Computed properties of Na6OS2 (P-3m1)

This crystal was built from Cs6OTe2 (P-3m1) by replacing Cs by Na, then replacing Te by S.

r2SCAN: meta-GGA DFT (our DFT code), gave the structure
HSE06: hybrid DFT (our DFT code), relaxed for itself
PBEsol: plane-wave DFT (our DFT code), relaxed for itself

Computing times, on virtual CPUs of a shared AMD EPYC server
Method | k-points | One run
r2SCAN (our DFT code) | 5×5×5 | 23 s on 1 CPU
PBEsol (our DFT code) | 5×5×5 | 17 s on 1 CPU
r2SCAN+D4 (our DFT code) | 5×5×5 | 12 s on 1 CPU
SCAN+rVV10 (VASP) | 5×5×5 | not given
DSH (VASP) | 3×3×3 | not given
HSE06 (our DFT code) | 4×4×4 | 40 s on 2 CPUs
One run is the wall time to compute the 9-atom cell from scratch, at fixed geometry with those k-points, plus any analysis of its bands, orbitals and charges, which differs between methods. One run of DSH (VASP) leaves out the run for its permittivity. Semilocal runs correct the energies, forces and stresses of HSE06 (our DFT code) for a coarse k-mesh, and a single run's time leaves them out.

A machine-learned potential finds that this structure, once disturbed, distorts and gains at least 25 meV per atom. The formation energy's elemental references include the S8 molecule. The HSE06 k-mesh is coarse, which can put its gap about 0.05 eV off.

Band gap (eV): r2SCAN gives 2.45, HSE06 gives 2.98, PBEsol gives 1.77
Formation energy (eV/atom): r2SCAN gives −1.241, HSE06 gives −1.112, PBEsol gives −1.066
Volume per atom (Å³): r2SCAN gives 18.33, HSE06 gives 18.45, PBEsol gives 18.36
Mean static permittivity: r2SCAN gives 18.7, PBEsol gives 20.0
Bulk modulus (GPa): HSE06 gives 35, PBEsol gives 34
Harmonic-mean electron mass (m_e): r2SCAN gives 0.297, HSE06 gives 0.287, PBEsol gives 0.252

In r2SCAN the gap is direct; the valence edge is mainly O p and S p; the conduction edge is mainly Na s and S s. The hybrid DSH in the program VASP disagrees on the band gap, giving 4.25 eV.

At 0 K, r2SCAN finds it unstable, with imaginary vibration at the zone centre (down to 83i cm⁻¹).

{"space_group": "P-3m1 (No. 164)", "abc_angstrom": [6.48, 6.48, 4.537], "angles": [90, 90, 120], "sites": [["O", "1a", 0, 0, 0], ["S", "2d", 0.6667, 0.3333, 0.271], ["Na", "6i", 0.1764, 0.3528, 0.231]]}

Na has 1 O at 2.24 and 4 S at 2.86 to 3.25 Å.